Relaxed structures: TiSnSe4

Films of TiSnSe4 with (110) faces were cut to different thicknesses. Each has the bulk's composition, and bare surfaces. Indices refer to the conventional cell of the ordered crystal (Imma). The in-plane lattice was held at the bulk's, and all atoms relaxed.

TiSnSe4 (Imma), relaxed in PBE (VASP):
{"group": "Imma", "cell": {"a": 7.151, "b": 7.898, "c": 11.005}, "sites": [["Se", "8h", 0, 0.0149, 0.2535], ["Se", "8i", 0.2327, 0.25, 0.4861], ["Sn", "4a", 0, 0, 0], ["Ti", "4c", 0.25, 0.25, 0.25]]}

The (110) surface of TiSnSe4 (Imma), 5.3 Å film, relaxed in PBE (VASP):
12
Lattice="7.6586 0.0001 0 -0.2483 7.6546 0 0 0 15.8344" pbc="T T F"
Se 6.412 2.432 6.08
Se 1.847 6.308 6.374
Se 5.937 6.656 6.446
Se 2.371 2.029 6.812
Sn 0.626 3.935 6.887
Ti 0.292 0.657 6.996
Ti 5.829 6.376 8.838
Sn 2.563 5.936 8.947
Se 4.525 4.254 9.023
Se 0.016 0.539 9.389
Se 0.231 4.638 9.461
Se 4.252 0.202 9.754

The (110) surface of TiSnSe4 (Imma), 8.0 Å film, relaxed in PBE (VASP):
18
Lattice="7.6586 0.0001 0 -0.2483 7.6546 0 0 0 18.4847" pbc="T T F"
Se 6.528 2.368 6.168
Se 2.458 1.849 6.443
Se 1.958 6.288 6.412
Se 6.08 6.442 6.726
Ti 0.365 0.517 6.941
Sn 0.846 3.856 6.854
Se 4.483 0.564 9.103
Se 4.356 4.416 9.085
Sn 2.279 6.31 9.242
Ti 6.108 6.31 9.242
Se 0.451 0.549 9.399
Se 0.323 4.401 9.382
Ti 4.441 4.448 11.544
Sn 3.96 1.109 11.631
Se 6.136 6.178 11.759
Se 2.349 3.115 12.042
Se 2.6 6.332 12.073
Se 5.937 2.597 12.317

The (110) surface of TiSnSe4 (Imma), 10.6 Å film, relaxed in PBE (VASP):
24
Lattice="7.6586 0.0001 0 -0.2483 7.6546 0 0 0 21.135" pbc="T T F"
Se 6.531 2.464 6.146
Se 1.944 6.349 6.396
Se 2.485 1.961 6.485
Se 6.033 6.557 6.669
Ti 0.391 0.621 6.916
Sn 0.832 3.926 6.898
Ti 5.984 6.348 9.111
Se 4.514 0.675 9.201
Sn 2.295 6.476 9.21
Se 0.418 0.635 9.334
Se 4.296 4.533 9.317
Se 0.304 4.581 9.398
Se 6.228 2.789 11.737
Se 2.516 2.803 11.801
Se 6.156 6.454 11.818
Sn 4.398 0.737 11.925
Se 2.361 6.362 11.934
Ti 4.397 4.708 12.024
Sn 6.899 2.282 14.237
Ti 2.53 2.83 14.219
Se 4.189 4.653 14.466
Se 1.258 0.693 14.65
Se 4.513 1.091 14.739
Se 0.638 4.288 14.989
